Relaxed structures: CsNa2RhCl6

Hydrostatic pressure was applied to CsNa2RhCl6. The atoms and the lattice relaxed at each pressure.

CsNa2RhCl6 (R-3), relaxed in LDA (SIESTA):
{"group": "R-3", "cell": {"a": 6.488, "c": 23.206}, "sites": [["Cl", "18f", 0.0172, 0.2984, 0.5593], ["Cs", "3a", 0, 0, 0], ["Na", "6c", 0, 0, 0.175], ["Rh", "3b", 0, 0, 0.5]]}

CsNa2RhCl6 (R-3), at 2 GPa, relaxed in r2SCAN (our DFT code):
{"group": "R-3", "cell": {"a": 6.466, "c": 22.767}, "sites": [["Cl", "18f", 0.0099, 0.7137, 0.4382], ["Cs", "3a", 0, 0, 0], ["Na", "6c", 0, 0, 0.1669], ["Rh", "3b", 0, 0, 0.5]]}

CsNa2RhCl6 (R-3), at 2 GPa, relaxed in PBEsol (our DFT code):
{"group": "R-3", "cell": {"a": 6.444, "c": 22.337}, "sites": [["Cl", "18f", 0.0051, 0.2911, 0.4374], ["Cs", "3a", 0, 0, 0], ["Na", "6c", 0, 0, 0.1688], ["Rh", "3b", 0, 0, 0.5]]}

CsNa2RhCl6 (R-3), at 2 GPa, relaxed in LDA (SIESTA):
{"group": "R-3", "cell": {"a": 6.26, "c": 22.033}, "sites": [["Cl", "18f", 0.0259, 0.6383, 0.1023], ["Cs", "3a", 0, 0, 0], ["Na", "6c", 0, 0, 0.1611], ["Rh", "3b", 0, 0, 0.5]]}

CsNa2RhCl6 (R-3), at 4 GPa, relaxed in r2SCAN (our DFT code):
{"group": "R-3", "cell": {"a": 6.313, "c": 21.758}, "sites": [["Cl", "18f", 0.0224, 0.392, 0.1013], ["Cs", "3a", 0, 0, 0], ["Na", "6c", 0, 0, 0.1591], ["Rh", "3b", 0, 0, 0.5]]}

CsNa2RhCl6 (R-3), at 4 GPa, relaxed in PBEsol (our DFT code):
{"group": "R-3", "cell": {"a": 6.253, "c": 21.422}, "sites": [["Cl", "18f", 0.023, 0.3955, 0.1002], ["Cs", "3a", 0, 0, 0], ["Na", "6c", 0, 0, 0.1584], ["Rh", "3b", 0, 0, 0.5]]}

CsNa2RhCl6 (R-3), at 4 GPa, relaxed in LDA (SIESTA):
{"group": "R-3", "cell": {"a": 6.129, "c": 21.206}, "sites": [["Cl", "18f", 0.0144, 0.3979, 0.0991], ["Cs", "3a", 0, 0, 0], ["Na", "6c", 0, 0, 0.1552], ["Rh", "3b", 0, 0, 0.5]]}

CsNa2RhCl6 (R-3), at 6 GPa, relaxed in r2SCAN (our DFT code):
{"group": "R-3", "cell": {"a": 6.221, "c": 20.92}, "sites": [["Cl", "18f", 0.0145, 0.6138, 0.0984], ["Cs", "3a", 0, 0, 0], ["Na", "6c", 0, 0, 0.1549], ["Rh", "3b", 0, 0, 0.5]]}

CsNa2RhCl6 (R-3), at 6 GPa, relaxed in PBEsol (our DFT code):
{"group": "R-3", "cell": {"a": 6.146, "c": 20.696}, "sites": [["Cl", "18f", 0.0145, 0.4041, 0.0974], ["Cs", "3a", 0, 0, 0], ["Na", "6c", 0, 0, 0.1541], ["Rh", "3b", 0, 0, 0.5]]}

CsNa2RhCl6 (R-3), at 6 GPa, relaxed in LDA (SIESTA):
{"group": "R-3", "cell": {"a": 6.056, "c": 20.498}, "sites": [["Cl", "18f", 0.0089, 0.6037, 0.0966], ["Cs", "3a", 0, 0, 0], ["Na", "6c", 0, 0, 0.1524], ["Rh", "3b", 0, 0, 0.5]]}

CsNa2RhCl6 (R-3), at 8 GPa, relaxed in r2SCAN (our DFT code):
{"group": "R-3", "cell": {"a": 6.163, "c": 20.203}, "sites": [["Cl", "18f", 0.0099, 0.4078, 0.0959], ["Cs", "3a", 0, 0, 0], ["Na", "6c", 0, 0, 0.1528], ["Rh", "3b", 0, 0, 0.5]]}

CsNa2RhCl6 (R-3), at 8 GPa, relaxed in PBEsol (our DFT code):
{"group": "R-3", "cell": {"a": 6.079, "c": 20.063}, "sites": [["Cl", "18f", 0.0099, 0.599, 0.0949], ["Cs", "3a", 0, 0, 0], ["Na", "6c", 0, 0, 0.1521], ["Rh", "3b", 0, 0, 0.5]]}

CsNa2RhCl6 (R-3), at 8 GPa, relaxed in LDA (SIESTA):
{"group": "R-3", "cell": {"a": 6.009, "c": 19.864}, "sites": [["Cl", "18f", 0.0056, 0.4119, 0.0941], ["Cs", "3a", 0, 0, 0], ["Na", "6c", 0, 0, 0.1509], ["Rh", "3b", 0, 0, 0.5]]}
